Relaxed structures: Mn2FeSn

Films of Mn2FeSn with (100) faces were cut to different thicknesses. Each has the bulk's composition, and bare surfaces. Indices refer to the conventional cell of the ordered crystal (Ama2). On the hexagonal axes of the simpler crystal in which Mn and Fe aren't told apart, (100) is of the type {0001}. The in-plane lattice was held at the bulk's, and all atoms relaxed.

Mn2FeSn (Ama2), spin-polarized, relaxed in PBEsol (Quantum ESPRESSO):
{"group": "Ama2", "cell": {"a": 4.225, "b": 9.309, "c": 5.371}, "sites": [["Fe", "4b", 0.25, 0.4247, 0.7241], ["Mn", "4b", 0.25, 0.1505, 0.0003], ["Mn", "4b", 0.25, 0.424, 0.2753], ["Sn", "4b", 0.25, 0.1656, 0.5003]]}

The (100) surface of Mn2FeSn (Ama2), 4.2 Å film, spin-polarized, relaxed in PBEsol (Quantum ESPRESSO):
8
Lattice="5.3738 -0.003 0 -2.6873 4.6536 0 0 0 15.109" pbc="T T F"
Sn -0.014 3.116 6.088
Mn 4.021 0.782 6.546
Mn 2.673 3.082 6.501
Fe 1.347 0.788 6.687
Fe 0.01 1.56 8.422
Mn -1.332 3.874 8.563
Mn 1.335 3.855 8.608
Sn 2.706 1.545 9.021

The (100) surface of Mn2FeSn (Ama2), 6.3 Å film, spin-polarized, relaxed in PBEsol (Quantum ESPRESSO) (doubtful):
12
Lattice="5.3738 -0.003 0 -2.6873 4.6536 0 0 0 17.218" pbc="T T F"
Sn -0.015 3.095 6.164
Mn 4.028 0.75 6.431
Mn 2.658 3.115 6.389
Fe 1.155 0.685 6.636
Fe 0.079 1.561 8.609
Sn 2.738 1.59 8.609
Mn -1.225 3.889 8.609
Mn 1.586 4.008 8.609
Fe 1.155 0.685 10.582
Mn 4.028 0.75 10.787
Mn 2.658 3.115 10.829
Sn -0.015 3.095 11.054
